Relaxed structures: Na2H2OSe

Hydrostatic pressure was applied to Na2H2OSe. The atoms and the lattice relaxed at each pressure.

Na2H2OSe (Pm), unstable to distortion according to a learned potential, relaxed in LDA (GPAW):
{"group": "Pm", "cell": {"a": 3.671, "b": 4.018, "c": 5.997, "beta": 99.99}, "sites": [["H", "1a", 0.9317, 0, 0.3596], ["H", "1b", 0.8485, 0.5, 0.6077], ["Na", "1a", 0.7978, 0, 0.8708], ["Na", "1b", 0.4264, 0.5, 0.2338], ["O", "1a", 0.7426, 0, 0.2228], ["Se", "1b", 0.2529, 0.5, 0.7052]]}

Na2H2OSe (Pm), at 4 GPa, relaxed in LDA (GPAW):
{"group": "Pm", "cell": {"a": 3.487, "b": 3.755, "c": 5.905, "beta": 99.95}, "sites": [["H", "1a", 0.9525, 0, 0.3826], ["H", "1b", 0.8258, 0.5, 0.5948], ["Na", "1a", 0.7983, 0, 0.8737], ["Na", "1b", 0.3749, 0.5, 0.2258], ["O", "1a", 0.7963, 0, 0.2281], ["Se", "1b", 0.2523, 0.5, 0.6949]]}

Na2H2OSe (Pm), at 8 GPa, relaxed in LDA (GPAW):
{"group": "Pm", "cell": {"a": 3.409, "b": 3.649, "c": 5.751, "beta": 99.82}, "sites": [["H", "1a", 0.9604, 0, 0.3924], ["H", "1b", 0.8187, 0.5, 0.5883], ["Na", "1a", 0.7994, 0, 0.8729], ["Na", "1b", 0.361, 0.5, 0.2215], ["O", "1a", 0.806, 0, 0.2326], ["Se", "1b", 0.2544, 0.5, 0.6924]]}

Na2H2OSe (Pm), at 12 GPa, relaxed in LDA (GPAW):
{"group": "Pm", "cell": {"a": 3.354, "b": 3.575, "c": 5.625, "beta": 99.62}, "sites": [["H", "1a", 0.9656, 0, 0.3988], ["H", "1b", 0.8157, 0.5, 0.5834], ["Na", "1a", 0.8014, 0, 0.8722], ["Na", "1b", 0.3527, 0.5, 0.2181], ["O", "1a", 0.8069, 0, 0.2364], ["Se", "1b", 0.2577, 0.5, 0.6911]]}
